Relaxed structures: Cu2PS4

Films of Cu2PS4 were cut with (100) or (101) faces. Each has the bulk's composition, and bare surfaces. Indices refer to the conventional cell of the ordered crystal (I-42m). The in-plane lattice was held at the bulk's, and all atoms relaxed.

Cu2PS4 (I-42m), relaxed in r2SCAN+D3(BJ):
{"group": "I-42m", "cell": {"a": 5.331, "c": 9.241}, "sites": [["Cu", "4d", 0, 0.5, 0.25], ["P", "2a", 0, 0, 0], ["S", "8i", 0.2322, 0.2322, 0.8833]]}

The (100) surface of Cu2PS4 (I-42m), 13.3 Å film, relaxed in r2SCAN:
35
Lattice="9.0437 0 0 0 5.479 0 0 0 26.1054" pbc="T T F"
S 5.697 1.591 6.271
S 3.346 3.888 6.271
P 4.522 2.739 7.44
Cu 6.351 0.266 7.883
Cu 2.693 5.213 7.883
S 3.448 1.558 8.809
S 5.595 3.921 8.809
S 7.976 1.236 9.058
S 1.068 4.243 9.058
P 0 0 10.321
Cu 2.243 2.747 10.298
Cu 6.801 2.732 10.298
S 1.087 1.238 11.546
S 7.957 4.241 11.546
S 5.613 1.508 11.815
S 3.431 3.971 11.815
Cu 2.275 0 13.053
Cu 6.769 0 13.053
P 4.522 2.739 13.053
S 3.431 1.508 14.29
S 5.613 3.971 14.29
S 7.957 1.238 14.56
S 1.087 4.241 14.56
P 0 0 15.785
Cu 2.243 2.732 15.808
Cu 6.801 2.747 15.808
S 1.068 1.236 17.047
S 7.976 4.243 17.047
S 5.595 1.558 17.296
S 3.448 3.921 17.296
Cu 2.693 0.266 18.222
Cu 6.351 5.213 18.222
P 4.522 2.739 18.666
S 3.346 1.591 19.835
S 5.697 3.888 19.835

The (100) surface of Cu2PS4 (I-42m), 13.3 Å film, relaxed in PBEsol:
35
Lattice="9.2286 0 0 0 5.3091 0 0 0 26.1054" pbc="T T F"
S 5.774 1.501 6.396
S 3.454 3.808 6.396
P 4.614 2.655 7.584
Cu 6.522 0.285 8.029
Cu 2.706 5.024 8.029
S 3.549 1.476 8.97
S 5.679 3.833 8.97
S 8.167 1.238 9.124
S 1.062 4.071 9.124
P 0 0 10.405
Cu 6.937 2.64 10.371
Cu 2.292 2.669 10.371
S 1.092 1.247 11.636
S 8.137 4.062 11.636
S 5.701 1.414 11.807
S 3.527 3.895 11.807
Cu 2.315 0 13.053
Cu 6.913 0 13.053
P 4.614 2.655 13.053
S 3.527 1.414 14.298
S 5.701 3.895 14.298
S 8.137 1.247 14.47
S 1.092 4.062 14.47
P 0 0 15.7
Cu 2.292 2.64 15.734
Cu 6.937 2.669 15.734
S 1.062 1.238 16.982
S 8.167 4.071 16.982
S 5.679 1.476 17.135
S 3.549 3.833 17.135
Cu 2.706 0.285 18.076
Cu 6.522 5.024 18.076
P 4.614 2.655 18.521
S 3.454 1.501 19.71
S 5.774 3.808 19.71

The (100) surface of Cu2PS4 (I-42m), 13.3 Å film, relaxed in r2SCAN+D3(BJ):
35
Lattice="9.2388 0 0 0 5.3311 0 0 0 26.1054" pbc="T T F"
S 5.796 1.534 6.368
S 3.443 3.798 6.368
P 4.619 2.666 7.551
Cu 6.543 0.27 7.98
Cu 2.696 5.061 7.98
S 3.551 1.492 8.926
S 5.688 3.839 8.926
S 8.18 1.231 9.111
S 1.059 4.1 9.111
P 0 0 10.386
Cu 2.295 2.678 10.357
Cu 6.944 2.653 10.357
S 1.086 1.238 11.611
S 8.153 4.094 11.611
S 5.704 1.434 11.814
S 3.534 3.897 11.814
Cu 2.316 0 13.053
Cu 6.923 0 13.053
P 4.619 2.666 13.053
S 3.534 1.434 14.291
S 5.704 3.897 14.291
S 8.153 1.238 14.494
S 1.086 4.094 14.494
P 0 0 15.719
Cu 2.295 2.653 15.748
Cu 6.944 2.678 15.748
S 1.059 1.231 16.995
S 8.18 4.1 16.995
S 5.688 1.492 17.179
S 3.551 3.839 17.179
Cu 2.696 0.27 18.125
Cu 6.543 5.061 18.125
P 4.619 2.666 18.555
S 3.443 1.534 19.738
S 5.796 3.798 19.738

The (101) surface of Cu2PS4 (I-42m), 13.8 Å film, relaxed in r2SCAN:
21
Lattice="5.9524 -0.0954 0 -2.443 4.9042 0 0 0 25.4428" pbc="T T F"
S 2.995 0.205 6.319
Cu 2.392 4.504 7.36
S 0.218 1.478 7.478
P 2.178 1.031 7.96
S 3.042 2.819 8.585
Cu -0.734 2.623 9.181
S -0.016 4.723 9.622
S -0.434 1.432 11.097
Cu 1.704 0.814 11.531
S 2.749 2.712 12.241
P 4.71 2.311 12.721
S -0.381 4.213 13.202
Cu 1.763 3.904 13.911
S 5.001 1.079 14.346
S 2.122 2.727 15.821
Cu 4.23 2.036 16.262
S -0.643 4.044 16.858
P 1.305 3.657 17.483
S 4.572 0.586 17.965
Cu 0.846 0.673 18.083
S 1.471 2.507 19.123

The (101) surface of Cu2PS4 (I-42m), 13.8 Å film, relaxed in PBEsol:
21
Lattice="5.9485 -0.0025 0 -2.3672 4.7521 0 0 0 25.4428" pbc="T T F"
S 3.151 0.264 6.392
Cu 2.643 4.555 7.432
S 0.377 1.554 7.507
P 2.334 1.099 8.035
S 3.181 2.886 8.704
Cu -0.605 2.588 9.227
S 0.192 4.628 9.703
S -0.38 1.36 11.098
Cu 1.751 0.847 11.552
S 2.783 2.743 12.194
P 4.74 2.336 12.721
S -0.356 4.146 13.249
Cu 1.78 3.826 13.891
S 5.021 1.085 14.345
S 2.068 2.597 15.74
Cu 4.176 2.005 16.216
S -0.709 3.914 16.738
P 1.227 3.514 17.408
S 4.41 0.597 17.935
Cu 0.649 0.596 18.011
S 1.402 2.358 19.051

The (101) surface of Cu2PS4 (I-42m), 13.8 Å film, relaxed in r2SCAN+D3(BJ):
21
Lattice="5.9646 -0.0068 0 -2.3771 4.7719 0 0 0 25.4428" pbc="T T F"
S 3.2 0.325 6.369
Cu 2.687 4.57 7.398
S 0.422 1.571 7.499
P 2.374 1.125 8.016
S 3.219 2.903 8.684
Cu -0.57 2.615 9.227
S 0.218 4.674 9.674
S -0.379 1.377 11.107
Cu 1.763 0.843 11.544
S 2.806 2.743 12.202
P 4.753 2.337 12.721
S -0.363 4.143 13.241
Cu 1.781 3.83 13.898
S 5.023 1.09 14.336
S 2.031 2.599 15.769
Cu 4.149 1.988 16.216
S -0.74 3.909 16.758
P 1.188 3.512 17.426
S 4.386 0.567 17.944
Cu 0.627 0.566 18.045
S 1.329 2.372 19.074
